Relaxed structures: Tl2SnFCl5

In Tl2SnFCl5, a fraction x of the Tl atoms was replaced by Ag. Every composition used one cell of 9 atoms with 2 of these sites, and the atoms and the lattice relaxed.

Tl2SnFCl5 (I4mm), unstable to distortion according to a learned potential, relaxed in r2SCAN (VASP):
{"group": "I4mm", "cell": {"a": 7.064, "c": 9.661}, "sites": [["Cl", "2a", 0, 0, 0.5092], ["Cl", "8c", 0.2446, 0.2446, 0.7614], ["F", "2a", 0, 0, 0.9652], ["Sn", "2a", 0, 0, 0.7603], ["Tl", "4b", 0, 0.5, 0.0059]]}

TlAgSnFCl5 (Imm2), unstable to distortion according to a learned potential, relaxed in r2SCAN (VASP):
{"group": "Imm2", "cell": {"a": 7.03, "b": 7.321, "c": 9.956}, "sites": [["Ag", "2b", 0, 0.5, 0.8444], ["Cl", "2a", 0, 0, 0.5394], ["Cl", "8e", 0.2473, 0.2387, 0.7873], ["F", "2a", 0, 0, 0.977], ["Sn", "2a", 0, 0, 0.7797], ["Tl", "2b", 0, 0.5, 0.5023]]}

Ag2SnFCl5 (I4mm), unstable to distortion according to a learned potential, relaxed in r2SCAN (VASP) (doubtful: it relaxed to a cell whose proportions differ from the given one's by over 8%):
{"group": "I4mm", "cell": {"a": 7.457, "c": 9.373}, "sites": [["Ag", "4b", 0, 0.5, 0.3296], ["Cl", "2a", 0, 0, 0.5551], ["Cl", "8c", 0.2363, 0.2363, 0.8144], ["F", "2a", 0, 0, 0.0137], ["Sn", "2a", 0, 0, 0.8066]]}
